Relaxed structures: TiMoSi

In TiMoSi, one Mo atom in 8 was replaced by V, Re or Pt. All runs used one cell of 24 atoms, in which the atoms and the lattice relaxed.

TiMoSi (Pnma), relaxed in PBEsol:
{"group": "Pnma", "cell": {"a": 6.7, "b": 3.317, "c": 8.027}, "sites": [["Mo", "4c", 0.1344, 0.75, 0.5652], ["Si", "4c", 0.2482, 0.75, 0.8614], ["Ti", "4c", 0.0478, 0.75, 0.1675]]}

TiMoSi (Pnma), relaxed in HSE06:
{"group": "Pnma", "cell": {"a": 6.691, "b": 3.339, "c": 8.022}, "sites": [["Mo", "4c", 0.1358, 0.25, 0.5646], ["Si", "4c", 0.2483, 0.25, 0.8619], ["Ti", "4c", 0.0488, 0.25, 0.1679]]}

V substituting for Mo in TiMoSi (Pnma), 1 in 8, relaxed in r2SCAN:
24
Lattice="0 -6.6903 0 6.7065 0 -0.0165 -0.0199 3.3452 8.0355" pbc="T T T"
V 4.215 -5.854 0.499
Mo 4.259 -2.509 0.502
Si 1.672 -5.854 1.112
Si 1.66 -2.509 1.101
Ti 6.384 -4.184 1.328
Ti 6.384 -0.833 1.328
Ti 3.027 -4.181 2.662
Ti 3.027 -0.837 2.662
Si 5.015 -2.509 2.889
Si 5.006 0.836 2.851
Mo 0.898 -2.509 3.495
Mo 0.891 0.836 3.495
Mo 5.786 -4.191 4.522
Mo 5.786 -0.827 4.522
Si 1.674 -4.184 5.133
Si 1.674 -0.833 5.133
Ti 3.661 -2.509 5.348
Ti 3.68 0.836 5.359
Ti 0.308 -2.509 6.688
Ti 0.285 0.836 6.69
Si 5.022 -0.87 6.93
Si 5.022 2.543 6.93
Mo 2.453 -0.854 7.524
Mo 2.453 2.527 7.524

V substituting for Mo in TiMoSi (Pnma), 1 in 8, relaxed in PBEsol:
24
Lattice="0 -6.6284 0 6.6763 0 -0.0166 -0.0199 3.3142 8.0052" pbc="T T T"
V 4.19 -5.8 0.502
Mo 4.235 -2.486 0.504
Si 1.662 -5.8 1.11
Si 1.649 -2.486 1.099
Ti 6.354 -4.145 1.321
Ti 6.354 -0.826 1.321
Ti 3.011 -4.141 2.654
Ti 3.011 -0.83 2.654
Si 4.98 0.829 2.836
Si 4.989 -2.486 2.877
Mo 0.889 -2.486 3.478
Mo 0.881 0.829 3.477
Mo 5.764 -4.152 4.509
Mo 5.764 -0.819 4.509
Si 1.67 -4.147 5.115
Si 1.67 -0.824 5.115
Ti 3.644 -2.486 5.325
Ti 3.666 0.829 5.338
Ti 0.312 -2.486 6.663
Ti 0.286 0.829 6.668
Si 5.002 -0.865 6.903
Si 5.002 2.522 6.903
Mo 2.445 -0.845 7.491
Mo 2.445 2.503 7.491

V substituting for Mo in TiMoSi (Pnma), 1 in 8, relaxed in HSE06:
24
Lattice="0 -6.6622 0 6.6714 0 -0.0171 -0.0205 3.3311 8.0054" pbc="T T T"
V 4.2 -5.829 0.497
Mo 4.241 -2.498 0.5
Si 1.658 -5.829 1.105
Si 1.648 -2.498 1.093
Ti 6.339 -4.169 1.323
Ti 6.339 -0.828 1.323
Ti 3.003 -4.163 2.649
Ti 3.003 -0.833 2.649
Si 4.979 0.833 2.844
Si 4.988 -2.498 2.88
Mo 0.899 -2.498 3.48
Mo 0.893 0.833 3.482
Mo 5.751 -4.173 4.506
Mo 5.751 -0.824 4.506
Si 1.666 -4.167 5.113
Si 1.666 -0.83 5.113
Ti 3.647 -2.498 5.325
Ti 3.667 0.833 5.34
Ti 0.315 -2.498 6.662
Ti 0.288 0.833 6.663
Si 4.996 -0.868 6.906
Si 4.996 2.534 6.906
Mo 2.439 -0.852 7.497
Mo 2.439 2.518 7.497

Re substituting for Mo in TiMoSi (Pnma), 1 in 8, relaxed in r2SCAN:
24
Lattice="0 -6.6779 0 6.7331 0 0.0081 0.0098 3.3389 8.0316" pbc="T T T"
Re 4.302 -5.843 0.533
Mo 4.28 -2.504 0.531
Si 1.706 -5.843 1.113
Si 1.674 -2.504 1.112
Ti 6.421 -4.179 1.35
Ti 6.421 -0.829 1.35
Ti 3.052 -4.172 2.665
Ti 3.052 -0.836 2.665
Si 5.046 -2.504 2.912
Si 5.038 0.835 2.898
Mo 0.914 -2.504 3.5
Mo 0.911 0.835 3.488
Mo 5.819 -4.174 4.541
Mo 5.819 -0.834 4.541
Si 1.693 -4.178 5.128
Si 1.693 -0.83 5.128
Ti 3.685 -2.504 5.382
Ti 3.688 0.835 5.372
Ti 0.334 -2.504 6.69
Ti 0.314 0.835 6.69
Si 5.064 -0.846 6.935
Si 5.064 2.515 6.935
Mo 2.464 -0.83 7.509
Mo 2.464 2.499 7.509

Re substituting for Mo in TiMoSi (Pnma), 1 in 8, relaxed in PBEsol:
24
Lattice="0 -6.6123 0 6.7063 0 0.0089 0.0107 3.3062 8.0069" pbc="T T T"
Re 4.277 -5.786 0.537
Mo 4.258 -2.48 0.535
Si 1.694 -5.786 1.11
Si 1.665 -2.48 1.111
Ti 6.395 -4.138 1.345
Ti 6.395 -0.822 1.345
Ti 3.04 -4.132 2.658
Ti 3.04 -0.827 2.658
Si 5.025 -2.48 2.902
Si 5.018 0.827 2.89
Mo 0.905 -2.48 3.484
Mo 0.904 0.827 3.472
Mo 5.802 -4.133 4.534
Mo 5.802 -0.826 4.534
Si 1.688 -4.137 5.113
Si 1.688 -0.822 5.113
Ti 3.672 -2.48 5.364
Ti 3.674 0.827 5.355
Ti 0.334 -2.48 6.671
Ti 0.314 0.827 6.672
Si 5.047 -0.836 6.912
Si 5.047 2.489 6.912
Mo 2.459 -0.821 7.481
Mo 2.459 2.474 7.481

Re substituting for Mo in TiMoSi (Pnma), 1 in 8, relaxed in HSE06:
24
Lattice="0 -6.6521 0 6.6993 0 0.0078 0.0094 3.326 8.0005" pbc="T T T"
Re 4.289 -5.821 0.53
Mo 4.263 -2.495 0.528
Si 1.695 -5.821 1.107
Si 1.662 -2.495 1.107
Ti 6.38 -4.164 1.346
Ti 6.38 -0.825 1.346
Ti 3.026 -4.155 2.653
Ti 3.026 -0.834 2.653
Si 5.017 -2.495 2.902
Si 5.007 0.832 2.892
Mo 0.913 -2.495 3.488
Mo 0.91 0.832 3.476
Mo 5.786 -4.157 4.521
Mo 5.786 -0.832 4.521
Si 1.688 -4.162 5.106
Si 1.688 -0.827 5.106
Ti 3.676 -2.495 5.364
Ti 3.678 0.832 5.351
Ti 0.34 -2.495 6.663
Ti 0.324 0.832 6.665
Si 5.041 -0.84 6.907
Si 5.041 2.503 6.907
Mo 2.445 -0.826 7.48
Mo 2.445 2.489 7.48

Pt substituting for Mo in TiMoSi (Pnma), 1 in 8, relaxed in r2SCAN:
24
Lattice="0 -6.6843 0 6.7664 0 0.0205 0.0246 3.3421 8.0189" pbc="T T T"
Mo 4.28 -2.507 0.524
Pt 4.453 -5.849 0.615
Si 1.724 -5.849 1.066
Si 1.696 -2.507 1.092
Ti 6.522 -4.146 1.393
Ti 6.522 -0.867 1.393
Ti 3.043 -4.167 2.675
Ti 3.043 -0.846 2.675
Si 5.064 -2.507 2.902
Si 5.072 0.836 2.931
Mo 0.921 -2.507 3.496
Mo 0.915 0.836 3.452
Mo 5.848 -4.169 4.552
Mo 5.848 -0.845 4.552
Si 1.68 -4.211 5.123
Si 1.68 -0.802 5.123
Ti 3.635 -2.507 5.346
Ti 3.725 0.836 5.361
Ti 0.39 -2.507 6.666
Ti 0.27 0.836 6.706
Si 5.079 -0.874 6.938
Si 5.079 2.545 6.938
Mo 2.5 -0.815 7.478
Mo 2.5 2.486 7.478

Pt substituting for Mo in TiMoSi (Pnma), 1 in 8, relaxed in PBEsol:
24
Lattice="0 -6.6012 0 6.7456 0 0.022 0.0264 3.3006 8.0017" pbc="T T T"
Mo 4.268 -2.475 0.526
Pt 4.409 -5.776 0.637
Si 1.72 -5.776 1.065
Si 1.691 -2.475 1.093
Ti 6.501 -4.097 1.387
Ti 6.501 -0.854 1.387
Ti 3.033 -4.114 2.676
Ti 3.033 -0.837 2.676
Si 5.047 -2.475 2.897
Si 5.055 0.825 2.932
Mo 0.907 0.825 3.435
Mo 0.915 -2.475 3.484
Mo 5.839 -4.115 4.551
Mo 5.839 -0.836 4.551
Si 1.678 -4.165 5.112
Si 1.678 -0.785 5.112
Ti 3.621 -2.475 5.317
Ti 3.718 0.825 5.352
Ti 0.404 -2.475 6.651
Ti 0.266 0.825 6.696
Si 5.068 -0.875 6.921
Si 5.068 2.525 6.921
Mo 2.501 -0.803 7.453
Mo 2.501 2.453 7.453

Pt substituting for Mo in TiMoSi (Pnma), 1 in 8, relaxed in HSE06:
24
Lattice="0 -6.6627 0 6.7316 0 0.0218 0.0261 3.3314 7.9886" pbc="T T T"
Mo 4.257 -2.499 0.523
Pt 4.439 -5.83 0.614
Si 1.702 -5.83 1.054
Si 1.684 -2.499 1.085
Ti 6.485 -4.131 1.39
Ti 6.485 -0.866 1.39
Ti 3.019 -4.157 2.659
Ti 3.019 -0.84 2.659
Si 5.036 -2.499 2.891
Si 5.049 0.833 2.924
Mo 0.918 0.833 3.441
Mo 0.923 -2.499 3.483
Mo 5.814 -4.154 4.536
Mo 5.814 -0.843 4.536
Si 1.673 -4.196 5.103
Si 1.673 -0.801 5.103
Ti 3.627 -2.499 5.33
Ti 3.719 0.833 5.345
Ti 0.393 -2.499 6.646
Ti 0.278 0.833 6.684
Si 5.057 -0.87 6.916
Si 5.057 2.535 6.916
Mo 2.487 -0.812 7.449
Mo 2.487 2.477 7.449
